YCr4Si2 (P42/mnm)

The starting structure is that of TmFe4Si2 (P42/mnm), with Fe replaced by Cr, and Tm replaced by Y.

Method
VASP relaxed the atoms and the lattice in PBE, with PBE PAW potentials (Si, Cr_pv, Y_sv), a 520 eV cutoff, Gaussian smearing of 0.1 eV and 4×4×7 k-points along the computed cell's own vectors. The spins are collinear and spin–orbit coupling is left out, so no moment has an orbital part. An atom's moment is the part within a sphere round it, so the atoms' moments needn't add up to the cell's. In a test, a search of spin orders like the one below ended with antiparallel spins for three in four known antiferromagnets, and with parallel ones for seven in eight ferromagnets.

Computing times, on virtual CPUs of a shared server
Method | k-points | Work | Runs | Total CPU time
PBE (VASP) | 4×4×7 | 1 cell of 14 atoms, relaxed | 9 | 12 h
A total includes any relaxation, mostly from another method's geometry, and further runs for band edges, spin states, other properties or references, whose cells and meshes can differ.

A machine-learned potential finds that the relaxed structure, once disturbed, distorts and gains about 81 meV per atom or more. The PBE formation energy is against the pure elements, each relaxed by the same method, and has no fitted corrections. In a test on known compounds, such values lay typically 0.05 eV per atom from measured enthalpies, and over 0.18 in one case of ten. It doesn't show whether the crystal is stable against other compounds.

Structure
The crystal is tetragonal, P42/mnm (No. 136), with a = 7.060 Å, c = 4.025 Å. These and the sites are of the conventional cell, and the computed one has 14 atoms.

Element | Site | Position | Spin moment in PBE (μB)
Si | 4f | 0.2888, 0.2888, 0 | 0.00
Cr | 8i | 0.1356, 0.5992, 0 | 0.00
Y | 2a | 0, 0, 0 | 0.00

Results
Property | Method and value
Net spin moment of the 14-atom cell | PBE gives 0.00 μB
Formation energy | PBE gives −0.209 eV/atom
Volume | PBE gives 14.33 Å³ per atom

In PBE the state given has no atom with a moment of 0.1 μB or more, and no gap or one of under 0.1 eV. Its spins started with sizes of 3 μB on Cr. The crystal was first relaxed from a start with parallel spins, and two other patterns of signs were then tried at that geometry. The first state is the one given. The nearest other had antiparallel spins that cancel, and lay within 1 meV per atom of Cr of it, above or below. So small a difference leaves the true order open. The relaxation kept the symmetry of the atoms and their starting spins. Any distortions of under 0.02 Å were then averaged out.